Computed properties of ZrPtNi3Pd (R3m)

ZrPtNi3Pd was derived from ZrPtNi4 (F-43m) by replacing 25% of the Ni by Pd in an ordered pattern.

Method
The geometry is from r2SCAN (our DFT code, 500 eV cutoff) under symmetry constraints. Values from PBEsol (our DFT code), the machine-learned potential SevenNet-l3i5 and LDA (VASP) follow a separate relaxation.

Computing times, on virtual CPUs of a shared AMD EPYC server
Method | k-points | One run
r2SCAN (our DFT code) | 10×10×10 | 2.4 min on 1 CPU
PBEsol (our DFT code) | 10×10×10 | 86 s on 1 CPU
LDA (VASP) | 10×10×10 | not given
r2SCAN (our DFT code, second run) | 10×10×10 | 86 s on 1 CPU
SevenNet-l3i5 | n/a | under 1 s on 1 CPU
One run is the wall time to compute the 6-atom cell from scratch, at fixed geometry with those k-points, plus any analysis of its bands, orbitals and charges, which differs between methods.

The properties listed below are for a state with no moment on Ni. The density of states is a broadened average over interpolated bands, and can be 20% or more from the value at the Fermi level itself.

Structure
The crystal is trigonal, R3m (No. 160, hexagonal axes), with a = 4.816 Å, c = 12.162 Å. Its sites are Pd 3a (0, 0, 0.6252); Ni 9b (0.0024, 0.5012, 0.1260); Zr 3a (0, 0, 0.0016); Pt 3a (0, 0, 0.2453).

Stability
At 0 K, PBEsol finds no imaginary vibration at the zone centre.

Properties
Property | Method and value
Formation energy (eV/atom) | r2SCAN gives −0.468, PBEsol gives −0.487, SevenNet-l3i5 gives −0.448, LDA gives −0.508
Volume per atom (Å³) | r2SCAN gives 13.57, PBEsol gives 13.36, SevenNet-l3i5 gives 14.07, LDA gives 13.05
Bulk modulus (GPa) | r2SCAN gives 213, PBEsol gives 219, SevenNet-l3i5 gives 168
Density of states within 0.4 eV of E_F (states/eV per atom) | r2SCAN gives 0.95, PBEsol gives 1.08, LDA gives 1.02
Shear modulus (GPa) | r2SCAN gives 93, PBEsol gives 97, SevenNet-l3i5 gives 53
Debye temperature from elasticity (K) | r2SCAN gives 395, PBEsol gives 402, SevenNet-l3i5 gives 302

It has no band gap in r2SCAN, and the states at the Fermi level are mainly Ni d.